Relaxed structures: DyAgCu4

In DyAgCu4, one Ag atom in 4 was replaced by Cd or In. All runs used one cell of 24 atoms, in which the atoms and the lattice relaxed.

In substituting for Ag in DyAgCu4 (F-43m), 1 in 4, spin-polarized, relaxed in PBEsol (our DFT code):
{"group": "P-43m", "cell": {"a": 7.057}, "sites": [["Ag", "3d", 0, 0, 0.5], ["Cu", "4e", 0.1259, 0.1259, 0.1259], ["Cu", "12i", 0.1254, 0.3738, 0.3738], ["Dy", "4e", 0.2462, 0.2462, 0.7538], ["In", "1b", 0.5, 0.5, 0.5]]}

In substituting for Ag in DyAgCu4 (F-43m), 1 in 4, spin-polarized, relaxed in r2SCAN (VASP):
{"group": "P-43m", "cell": {"a": 7.114}, "sites": [["Ag", "3d", 0, 0, 0.5], ["Cu", "4e", 0.1263, 0.1263, 0.1263], ["Cu", "12i", 0.1262, 0.374, 0.374], ["Dy", "4e", 0.2463, 0.2463, 0.7537], ["In", "1b", 0.5, 0.5, 0.5]]}
